Relaxed structures: La4InGa2

In La4InGa2, one In atom in 4 was replaced by Mg or Si. All runs used one cell of 28 atoms, in which the atoms and the lattice relaxed.

La4InGa2 (R-3m), relaxed in PBEsol:
{"group": "R-3m", "cell": {"a": 5.24, "c": 25.358}, "sites": [["Ga", "6c", 0, 0, 0.254], ["In", "3a", 0, 0, 0], ["La", "6c", 0, 0, 0.1332], ["La", "6c", 0, 0, 0.385]]}

La4InGa2 (R-3m), relaxed in r2SCAN+SOC:
{"group": "R-3m", "cell": {"a": 5.336, "c": 25.979}, "sites": [["Ga", "6c", 0, 0, 0.251], ["In", "3a", 0, 0, 0], ["La", "6c", 0, 0, 0.1315], ["La", "6c", 0, 0, 0.3834]]}

La4InGa2 (R-3m), relaxed in HSE06:
{"group": "R-3m", "cell": {"a": 5.347, "c": 26.03}, "sites": [["Ga", "6c", 0, 0, 0.2513], ["In", "3a", 0, 0, 0], ["La", "6c", 0, 0, 0.1315], ["La", "6c", 0, 0, 0.3834]]}

Mg substituting for In in La4InGa2 (R-3m), 1 in 4, relaxed in r2SCAN:
{"group": "R-3m", "cell": {"a": 10.664, "c": 25.906}, "sites": [["Ga", "6c", 0, 0, 0.2516], ["Ga", "18h", 0.0056, 0.5028, 0.7469], ["In", "9e", 0, 0.5, 0], ["La", "6c", 0, 0, 0.1328], ["La", "6c", 0, 0, 0.3846], ["La", "18h", 0.0024, 0.5012, 0.3837], ["La", "18h", 0.0038, 0.5019, 0.8679], ["Mg", "3a", 0, 0, 0]]}

Mg substituting for In in La4InGa2 (R-3m), 1 in 4, relaxed in PBEsol:
{"group": "R-3m", "cell": {"a": 10.475, "c": 25.304}, "sites": [["Ga", "6c", 0, 0, 0.2548], ["Ga", "18h", 0.0044, 0.5022, 0.7446], ["In", "9e", 0, 0.5, 0], ["La", "6c", 0, 0, 0.1342], ["La", "6c", 0, 0, 0.3862], ["La", "18h", 0.0016, 0.5008, 0.3851], ["La", "18h", 0.0026, 0.5013, 0.8666], ["Mg", "3a", 0, 0, 0]]}

Mg substituting for In in La4InGa2 (R-3m), 1 in 4, relaxed in r2SCAN+SOC:
{"group": "R-3m", "cell": {"a": 10.665, "c": 25.905}, "sites": [["Ga", "6c", 0, 0, 0.2515], ["Ga", "18h", 0.0059, 0.5029, 0.7471], ["In", "9e", 0, 0.5, 0], ["La", "6c", 0, 0, 0.1327], ["La", "6c", 0, 0, 0.3845], ["La", "18h", 0.0026, 0.5013, 0.3835], ["La", "18h", 0.0031, 0.5016, 0.8681], ["Mg", "3a", 0, 0, 0]]}

Mg substituting for In in La4InGa2 (R-3m), 1 in 4, relaxed in HSE06:
{"group": "R-3m", "cell": {"a": 10.693, "c": 25.96}, "sites": [["Ga", "6c", 0, 0, 0.2514], ["Ga", "18h", 0.0053, 0.5027, 0.7471], ["In", "9e", 0, 0.5, 0], ["La", "6c", 0, 0, 0.1323], ["La", "6c", 0, 0, 0.3838], ["La", "18h", 0.0019, 0.5009, 0.3834], ["La", "18h", 0.0055, 0.5027, 0.8684], ["Mg", "3a", 0, 0, 0]]}

Si substituting for In in La4InGa2 (R-3m), 1 in 4, relaxed in r2SCAN:
{"group": "R-3m", "cell": {"a": 10.671, "c": 25.995}, "sites": [["Ga", "6c", 0, 0, 0.2521], ["Ga", "18h", 0.0133, 0.5067, 0.2473], ["In", "9e", 0, 0.5, 0], ["La", "6c", 0, 0, 0.1192], ["La", "6c", 0, 0, 0.3804], ["La", "18h", 0.0048, 0.5024, 0.8702], ["La", "18h", 0.0225, 0.5112, 0.6206], ["Si", "3a", 0, 0, 0]]}

Si substituting for In in La4InGa2 (R-3m), 1 in 4, relaxed in PBEsol:
{"group": "R-3m", "cell": {"a": 10.471, "c": 25.358}, "sites": [["Ga", "6c", 0, 0, 0.2528], ["Ga", "18h", 0.0118, 0.5059, 0.2507], ["In", "9e", 0, 0.5, 0], ["La", "6c", 0, 0, 0.1236], ["La", "6c", 0, 0, 0.3815], ["La", "18h", 0.0025, 0.5012, 0.8684], ["La", "18h", 0.0184, 0.5092, 0.6184], ["Si", "3a", 0, 0, 0]]}

Si substituting for In in La4InGa2 (R-3m), 1 in 4, relaxed in r2SCAN+SOC:
{"group": "R-3m", "cell": {"a": 10.671, "c": 25.988}, "sites": [["Ga", "6c", 0, 0, 0.2519], ["Ga", "18h", 0.0131, 0.5065, 0.2473], ["In", "9e", 0, 0.5, 0], ["La", "6c", 0, 0, 0.1196], ["La", "6c", 0, 0, 0.3803], ["La", "18h", 0.0051, 0.5026, 0.8703], ["La", "18h", 0.0221, 0.511, 0.6206], ["Si", "3a", 0, 0, 0]]}

Si substituting for In in La4InGa2 (R-3m), 1 in 4, relaxed in HSE06:
{"group": "R-3m", "cell": {"a": 10.687, "c": 26.068}, "sites": [["Ga", "6c", 0, 0, 0.2537], ["Ga", "18h", 0.0132, 0.5066, 0.2475], ["In", "9e", 0, 0.5, 0], ["La", "6c", 0, 0, 0.1189], ["La", "6c", 0, 0, 0.3813], ["La", "18h", 0.0037, 0.5019, 0.8703], ["La", "18h", 0.0223, 0.5111, 0.6211], ["Si", "3a", 0, 0, 0]]}
